Relaxed structures: BaGe2

In BaGe2, one Ge atom in 32 (site 3 of 3) was replaced by Sn or Pb. All runs used one cell of 48 atoms, in which the atoms and the lattice relaxed.

BaGe2 (Pnma), relaxed in HSE06:
{"group": "Pnma", "cell": {"a": 9.179, "b": 6.842, "c": 11.681}, "sites": [["Ba", "4c", 0.0143, 0.25, 0.1913], ["Ba", "4c", 0.1534, 0.75, 0.4061], ["Ge", "4c", 0.0779, 0.75, 0.0912], ["Ge", "4c", 0.195, 0.25, 0.4606], ["Ge", "8d", 0.1926, 0.0642, 0.6488]]}

BaGe2 (Pnma), relaxed in r2SCAN+rVV10:
{"group": "Pnma", "cell": {"a": 9.072, "b": 6.808, "c": 11.628}, "sites": [["Ba", "4c", 0.0148, 0.25, 0.1921], ["Ba", "4c", 0.1573, 0.75, 0.4059], ["Ge", "4c", 0.0761, 0.75, 0.0911], ["Ge", "4c", 0.1944, 0.25, 0.4601], ["Ge", "8d", 0.1923, 0.064, 0.6482]]}

Sn substituting for Ge (site 3 of 3) in BaGe2 (Pnma), 1 in 32, relaxed in HSE06:
48
Lattice="-9.2021 6.8514 -0.0064 9.2166 6.8704 -0.0065 -0.0071 -6.85 -11.6968" pbc="T T T"
Ge 2.818 -1.692 -11.254
Ge -6.396 -1.703 -11.243
Ge -0.693 1.819 -10.671
Ge -0.738 -5.136 -10.628
Ba -6.067 1.739 -10.625
Ba 3.191 1.733 -10.611
Ge 6.373 0.468 -9.958
Ge 6.379 3.019 -9.962
Ge -2.818 3.078 -10.013
Sn -2.869 0.372 -9.905
Ba -0.118 5.175 -9.469
Ba -0.078 -1.765 -9.45
Ba -4.722 5.141 -8.101
Ba 4.42 5.07 -8.026
Ge 1.77 0.426 -7.579
Ge -7.405 2.972 -7.579
Ge 1.757 2.964 -7.597
Ge 1.791 7.3 -7.591
Ba -1.387 8.583 -6.957
Ge -5.309 1.681 -6.913
Ba -1.385 1.732 -6.91
Ge 3.874 1.698 -6.918
Ge -1.804 -1.711 -6.315
Ge -1.789 5.155 -6.32
Ge 1.799 1.714 -5.384
Ge 1.811 8.571 -5.39
Ge -3.877 5.146 -4.801
Ge 5.339 5.156 -4.775
Ba 1.409 -1.717 -4.743
Ba 1.403 5.149 -4.746
Ge -1.768 -0.443 -4.113
Ge -1.768 3.88 -4.122
Ge 7.448 3.884 -4.117
Ge -1.775 6.424 -4.121
Ba -4.471 1.713 -3.615
Ba 4.741 1.733 -3.615
Ba 0.144 8.581 -2.263
Ba 0.128 1.72 -2.238
Ge 2.836 3.883 -1.754
Ge 2.832 6.426 -1.756
Ge -6.383 3.872 -1.746
Ge -6.373 6.418 -1.747
Ba -3.203 5.119 -1.152
Ge 0.728 5.155 -1.07
Ba 6.023 5.176 -1.12
Ge 0.734 12.017 -1.074
Ge -2.78 8.637 -0.513
Ge 6.405 8.591 -0.462

Sn substituting for Ge (site 3 of 3) in BaGe2 (Pnma), 1 in 32, relaxed in PBEsol:
48
Lattice="-8.992 6.7463 -0.0053 9.0095 6.7695 -0.0063 -0.0081 -6.748 -11.4669" pbc="T T T"
Ge -6.215 -1.676 -10.992
Ge 2.79 -1.662 -11.01
Ge -0.695 -5.061 -10.384
Ba -5.971 1.717 -10.428
Ba 3.08 1.708 -10.409
Ge -0.649 1.772 -10.413
Ge -2.785 3.046 -9.794
Sn -2.854 0.339 -9.681
Ge 6.192 0.445 -9.74
Ge 6.201 3 -9.749
Ba -0.096 -1.738 -9.288
Ba -0.134 5.095 -9.302
Ba -4.635 5.061 -7.92
Ba 4.294 4.982 -7.838
Ge 1.677 2.934 -7.469
Ge 1.72 7.171 -7.465
Ge 1.689 0.395 -7.449
Ge -7.264 2.944 -7.448
Ge -5.152 1.646 -6.822
Ba -1.399 1.709 -6.765
Ge 3.81 1.665 -6.821
Ba -1.393 8.455 -6.812
Ge -1.736 -1.681 -6.219
Ge -1.715 5.081 -6.223
Ge 1.726 1.687 -5.252
Ge 1.746 8.439 -5.259
Ba -7.573 5.054 -4.664
Ge -3.815 5.073 -4.671
Ba 1.415 5.072 -4.664
Ge 5.19 5.084 -4.639
Ge -1.693 -0.417 -4.012
Ge -1.691 3.805 -4.022
Ge 7.313 3.806 -4.019
Ge -1.696 6.351 -4.02
Ba -4.346 1.691 -3.565
Ba 4.654 1.708 -3.569
Ba 0.147 1.698 -2.174
Ba 0.164 8.455 -2.192
Ge -6.201 3.793 -1.727
Ge 2.811 3.807 -1.741
Ge -6.192 6.341 -1.732
Ge 2.806 6.353 -1.744
Ba -3.084 5.045 -1.12
Ge 0.687 5.08 -1.087
Ba 5.931 5.1 -1.087
Ge 0.694 11.839 -1.086
Ge -2.749 8.499 -0.524
Ge 6.229 8.464 -0.478

Sn substituting for Ge (site 3 of 3) in BaGe2 (Pnma), 1 in 32, relaxed in r2SCAN:
48
Lattice="-9.1913 6.8593 -0.007 9.2047 6.8768 -0.007 -0.0067 -6.8562 -11.7216" pbc="T T T"
Ge -6.393 -1.704 -11.27
Ge 2.81 -1.693 -11.28
Ge -0.734 -5.141 -10.659
Ge -0.688 1.828 -10.706
Ba -6.071 1.742 -10.645
Ba 3.173 1.735 -10.631
Ge 6.372 0.471 -9.989
Ge 6.377 3.016 -9.992
Ge -2.809 3.08 -10.043
Sn -2.855 0.377 -9.938
Ba -0.074 -1.769 -9.459
Ba -0.114 5.181 -9.481
Ba -4.713 5.149 -8.128
Ba 4.42 5.076 -8.054
Ge 1.773 0.432 -7.588
Ge -7.389 2.972 -7.588
Ge 1.762 2.965 -7.603
Ge 1.796 7.312 -7.599
Ba -1.399 8.592 -6.975
Ge -5.301 1.686 -6.918
Ba -1.397 1.734 -6.927
Ge 3.871 1.701 -6.924
Ge -1.804 -1.714 -6.325
Ge -1.791 5.16 -6.332
Ge 1.8 1.715 -5.398
Ge 1.811 8.581 -5.405
Ba -7.771 5.141 -4.757
Ge -3.876 5.151 -4.82
Ba 1.414 5.154 -4.754
Ge 5.33 5.161 -4.794
Ge -1.773 -0.447 -4.13
Ge -1.773 3.888 -4.14
Ge 7.432 3.891 -4.134
Ge -1.78 6.427 -4.139
Ba -4.47 1.714 -3.613
Ba 4.731 1.735 -3.614
Ba 0.124 1.722 -2.253
Ba 0.14 8.591 -2.279
Ge 2.82 6.428 -1.75
Ge -6.383 3.88 -1.742
Ge 2.824 3.89 -1.748
Ge -6.371 6.421 -1.743
Ba -3.187 5.124 -1.158
Ge 0.723 5.16 -1.064
Ba 6.027 5.181 -1.125
Ge 0.729 12.031 -1.071
Ge -2.774 8.649 -0.515
Ge 6.399 8.599 -0.461

Pb substituting for Ge (site 3 of 3) in BaGe2 (Pnma), 1 in 32, relaxed in HSE06:
48
Lattice="-9.2097 6.8503 -0.0066 9.2301 6.8771 -0.0085 -0.0089 -6.8509 -11.7014" pbc="T T T"
Ge 2.826 -1.685 -11.266
Ge -6.401 -1.702 -11.249
Ge -0.696 1.84 -10.685
Ge -0.744 -5.134 -10.632
Ba -6.08 1.748 -10.64
Ba 3.193 1.739 -10.619
Ge 6.377 0.485 -9.96
Ge 6.389 3.039 -9.973
Ge -2.815 3.099 -10.033
Pb -2.901 0.321 -9.864
Ba -0.056 -1.776 -9.455
Ba -0.115 5.181 -9.476
Ba -4.719 5.136 -8.111
Ba 4.404 5.043 -8.007
Ge 1.773 0.421 -7.577
Ge -7.401 2.965 -7.581
Ge 1.757 2.956 -7.6
Ge 1.8 7.301 -7.595
Ba -1.377 8.59 -6.962
Ge -5.312 1.668 -6.912
Ba -1.374 1.74 -6.902
Ge 3.876 1.691 -6.918
Ge -1.81 -1.708 -6.323
Ge -1.787 5.161 -6.326
Ge 1.806 1.714 -5.383
Ge 1.817 8.573 -5.393
Ge -3.876 5.149 -4.81
Ge 5.352 5.164 -4.776
Ba 1.41 -1.72 -4.743
Ba 1.403 5.154 -4.745
Ge -1.768 -0.443 -4.118
Ge -1.766 3.885 -4.128
Ge 7.462 3.89 -4.125
Ge -1.775 6.43 -4.127
Ba -4.475 1.714 -3.618
Ba 4.751 1.741 -3.614
Ba 0.145 8.587 -2.265
Ba 0.128 1.723 -2.239
Ge 2.843 3.889 -1.759
Ge 2.837 6.433 -1.762
Ge -6.389 3.873 -1.747
Ge -6.377 6.42 -1.749
Ba -3.206 5.118 -1.173
Ge 0.735 5.16 -1.073
Ba 6.034 5.187 -1.126
Ge 0.742 12.025 -1.076
Ge 6.414 8.603 -0.463
Ge -2.776 8.65 -0.518

Pb substituting for Ge (site 3 of 3) in BaGe2 (Pnma), 1 in 32, relaxed in PBEsol:
48
Lattice="-8.9964 6.7448 -0.0054 9.0213 6.7778 -0.0089 -0.0102 -6.7492 -11.4725" pbc="T T T"
Ge -6.216 -1.674 -10.997
Ge 2.799 -1.654 -11.022
Ge -0.701 -5.062 -10.391
Ba -5.986 1.726 -10.443
Ba 3.082 1.714 -10.418
Ge -0.65 1.792 -10.429
Ge 6.212 3.019 -9.762
Ge -2.78 3.068 -9.816
Ge 6.196 0.461 -9.744
Pb -2.888 0.29 -9.641
Ba -0.075 -1.751 -9.294
Ba -0.129 5.102 -9.309
Ba -4.631 5.057 -7.931
Ba 4.28 4.954 -7.821
Ge 1.675 2.926 -7.474
Ge 1.731 7.173 -7.471
Ge 1.689 0.389 -7.447
Ge -7.256 2.938 -7.449
Ge -5.15 1.633 -6.822
Ba -1.39 1.718 -6.756
Ge 3.811 1.656 -6.822
Ba -1.381 8.462 -6.819
Ge -1.741 -1.679 -6.227
Ge -1.711 5.088 -6.23
Ge 1.731 1.687 -5.252
Ge 1.754 8.441 -5.262
Ba -7.577 5.049 -4.665
Ge -3.813 5.078 -4.681
Ba 1.416 5.077 -4.665
Ge 5.2 5.093 -4.64
Ge -1.693 -0.418 -4.017
Ge -1.688 3.811 -4.029
Ge 7.324 3.813 -4.028
Ge -1.694 6.358 -4.028
Ba -4.348 1.694 -3.567
Ba 4.663 1.716 -3.57
Ba 0.147 1.702 -2.177
Ba 0.166 8.463 -2.195
Ge 2.811 6.361 -1.751
Ge -6.204 3.794 -1.726
Ge 2.817 3.815 -1.746
Ge -6.194 6.343 -1.733
Ba -3.083 5.044 -1.141
Ge 0.694 5.087 -1.089
Ba 5.941 5.113 -1.093
Ge 0.703 11.849 -1.086
Ge -2.743 8.513 -0.53
Ge 6.237 8.476 -0.48

Pb substituting for Ge (site 3 of 3) in BaGe2 (Pnma), 1 in 32, relaxed in r2SCAN:
48
Lattice="-9.1968 6.8578 -0.0078 9.2163 6.8834 -0.0095 -0.0087 -6.856 -11.7247" pbc="T T T"
Ge -6.396 -1.701 -11.274
Ge 2.817 -1.686 -11.29
Ge -0.74 -5.137 -10.661
Ba -6.082 1.75 -10.659
Ge -0.69 1.847 -10.718
Ba 3.174 1.742 -10.638
Ge -2.805 3.101 -10.062
Ge 6.375 0.489 -9.991
Ge 6.385 3.036 -10.002
Pb -2.889 0.323 -9.894
Ba -0.052 -1.78 -9.463
Ba -0.112 5.187 -9.489
Ba -4.708 5.145 -8.138
Ba 4.403 5.05 -8.034
Ge 1.776 0.428 -7.586
Ge -7.384 2.966 -7.589
Ge 1.76 2.958 -7.606
Ge 1.804 7.313 -7.605
Ba -1.389 8.598 -6.981
Ge -5.301 1.673 -6.919
Ba -1.387 1.743 -6.919
Ge 3.872 1.696 -6.924
Ge -1.809 -1.71 -6.332
Ge -1.788 5.166 -6.338
Ge 1.804 1.715 -5.397
Ge 1.817 8.583 -5.409
Ba -7.775 5.137 -4.758
Ge -3.874 5.154 -4.828
Ba 1.413 5.159 -4.753
Ge 5.341 5.168 -4.794
Ge -1.772 -0.446 -4.135
Ge -1.77 3.893 -4.146
Ge 7.445 3.898 -4.143
Ge -1.78 6.432 -4.145
Ba -4.473 1.716 -3.616
Ba 4.74 1.743 -3.613
Ba 0.124 1.725 -2.253
Ba 0.141 8.597 -2.281
Ge 2.829 3.897 -1.754
Ge 2.825 6.435 -1.756
Ge -6.387 3.882 -1.743
Ge -6.373 6.423 -1.745
Ba -3.188 5.123 -1.178
Ge 0.728 5.167 -1.067
Ba 6.036 5.191 -1.131
Ge 0.738 12.04 -1.074
Ge 6.407 8.611 -0.463
Ge -2.769 8.661 -0.52

Pb substituting for Ge (site 3 of 3) in BaGe2 (Pnma), 1 in 32, relaxed in r2SCAN+rVV10:
48
Lattice="-9.0912 6.8181 -0.0072 9.1122 6.8458 -0.0099 -0.0088 -6.8175 -11.65" pbc="T T T"
Ge -6.312 -1.691 -11.192
Ge 2.795 -1.674 -11.211
Ge -0.716 -5.11 -10.588
Ba -6.038 1.742 -10.593
Ba 3.113 1.732 -10.571
Ge -0.665 1.823 -10.639
Ge -2.777 3.084 -9.994
Ge 6.294 0.483 -9.925
Ge 6.306 3.026 -9.937
Pb -2.875 0.315 -9.828
Ba -0.061 -1.768 -9.402
Ba -0.117 5.157 -9.425
Ba -4.662 5.115 -8.087
Ba 4.345 5.019 -7.984
Ge 1.728 2.944 -7.56
Ge 1.778 7.269 -7.56
Ge 1.745 0.418 -7.539
Ge -7.305 2.954 -7.542
Ge -5.22 1.662 -6.882
Ba -1.401 1.734 -6.876
Ge 3.843 1.684 -6.888
Ba -1.397 8.55 -6.936
Ge -1.782 -1.699 -6.301
Ge -1.758 5.139 -6.306
Ge 1.775 1.705 -5.355
Ge 1.792 8.534 -5.367
Ge -3.845 5.126 -4.791
Ge 5.264 5.141 -4.757
Ba -7.66 5.107 -4.729
Ba 1.426 5.13 -4.727
Ge -1.744 -0.439 -4.107
Ge -1.74 3.868 -4.118
Ge 7.368 3.872 -4.116
Ge -1.749 6.403 -4.118
Ba -4.412 1.708 -3.59
Ba 4.694 1.734 -3.591
Ba 0.149 8.55 -2.267
Ba 0.132 1.717 -2.241
Ge -6.304 3.855 -1.731
Ge 2.807 3.872 -1.745
Ge -6.29 6.392 -1.734
Ge 2.803 6.405 -1.748
Ba -3.122 5.096 -1.168
Ge 0.705 5.14 -1.066
Ba 5.995 5.163 -1.122
Ge 0.716 11.973 -1.071
Ge -2.745 8.608 -0.523
Ge 6.326 8.563 -0.468
